Computed properties of In4AlP2Sb3 (C2)

The starting structure is that of InSb (F-43m), with 1/5 of the In replaced by Al and 2/5 of the Sb replaced by P in one ordered arrangement.

Method
Our DFT code relaxed the cell in r2SCAN, with our DFT code's soft PAW datasets, plane waves to 500 eV, Gaussian smearing of 0.02 eV. That geometry also served for the hybrid HSE06 (VASP). A copy was also relaxed with PBEsol (our DFT code).

Computing times, on virtual CPUs of a shared Intel Xeon server
Method | k-points | One run
r2SCAN (our DFT code) | 5×5×4 | 3.4 min on 2 CPUs
r2SCAN (VASP) | 5×5×4 | not given
PBEsol (our DFT code) | 5×5×4 | 3.4 min on 1 CPU
HSE06 (VASP) | 3×3×2 | not given
HSE12s+SOC (our DFT code) | 3×3×2 | 7.7 min on 4 CPUs
One run is the wall time to compute the 10-atom cell from scratch, at fixed geometry with those k-points, plus any analysis of its bands, orbitals and charges, which differs between methods.

Spin-orbit coupling is left out of the properties listed below, though the crystal holds Sb. The formation energy's elemental references include orthorhombic P.

Properties
Band gap (eV): r2SCAN gives 0.66, HSE06 gives 0.90, PBEsol gives 0.23
Formation energy (eV/atom): r2SCAN gives −0.303, PBEsol gives −0.142
Volume per atom (Å³): r2SCAN gives 29.74, PBEsol gives 29.29
Bulk modulus (GPa): PBEsol gives 54

In r2SCAN the gap is direct; the valence edge is mainly Sb p and P p.

Stability
At 0 K, PBEsol finds no imaginary vibration at the zone centre.

Structure
The crystal is monoclinic (C2). Its primitive cell in POSCAR format:
In4AlP2Sb3
1.0
6.8673 -3.1074 -0.007
6.8673 3.1074 -0.007
-6.8743 0 6.9755
Al P In Sb
1 2 4 3
Direct
0.4439 0.5561 0.5
0.826 0.5515 0.5884
0.4485 0.174 0.4116
0.781 0.9821 0.6745
0.5869 0.8364 0.1226
0.1636 0.4131 0.8774
0.0179 0.219 0.3255
0.257 0.9233 0.7782
0.0767 0.743 0.2218
0.6484 0.3516 0